Computed properties of Ca6Sc2N2Bi3Sb (C2)

This crystal was derived from Ca3InNSb2 (Immm) by replacing In by Sc, then replacing 75% of the Sb by Bi in an ordered pattern.

r2SCAN: meta-GGA DFT (VASP), gave the structure
HSE06: hybrid DFT (VASP), at the r2SCAN geometry
PBEsol: plane-wave DFT (VASP), relaxed for itself
PET-OMat-S: machine-learned potential, relaxed for itself

Computing times, on virtual CPUs of a shared Intel Xeon server
Method | k-points | One run
r2SCAN (VASP) | 5×5×5 | 8.4 min on 16 CPUs
PBEsol (VASP) | 5×5×5 | 2.8 min on 16 CPUs
HSE06 (VASP) | 3×3×3 | 45 min on 16 CPUs
PET-OMat-S | n/a | under 1 s on 1 CPU
One run is the wall time to compute the 14-atom cell from scratch, at fixed geometry with those k-points, plus any analysis of its bands, orbitals and charges, which differs between methods.

Spin-orbit coupling is left out of the properties listed below, though the crystal holds Bi and Sb. The density of states is a broadened average over interpolated bands, and can be 20% or more from the value at the Fermi level itself.

Monoclinic, C2 (No. 5), with a = 6.578 Å, b = 16.180 Å, c = 6.579 Å, β = 92.7°
N 2b (0, 0.2495, 1/2), 2a (0, 0.7495, 0)
Ca 4c (0.251, 0.2495, 0.251), 2b (0, 0.0914, 1/2), 2a (0, 0.5913, 0), 2b (0, 0.4080, 1/2), 2a (0, 0.9105, 0)
Sc 4c (0.251, 0.7494, 0.248)
Bi 2b (0, 0.8890, 1/2), 2a (0, 0.3889, 0), 2b (0, 0.6103, 1/2)
Sb 2a (0, 0.1137, 0)

Property | r2SCAN | HSE06 | PBEsol | PET-OMat-S
Band gap (eV) | 0.05 | 0.31 | 0.00 | n/a
Formation energy (eV/atom) | −1.289 | n/a | −1.158 | −1.077
Volume per atom (Å³) | 24.98 | n/a | 24.23 | 25.28
Density of states within 0.4 eV of E_F (states/eV per atom) | n/a | n/a | 0.09 | n/a

GAM in the program VASP disagrees on the formation energy, giving −0.615 eV/atom.

At 0 K, PET-OMat-S finds it unstable, with imaginary vibration at the zone centre (down to 123i cm⁻¹).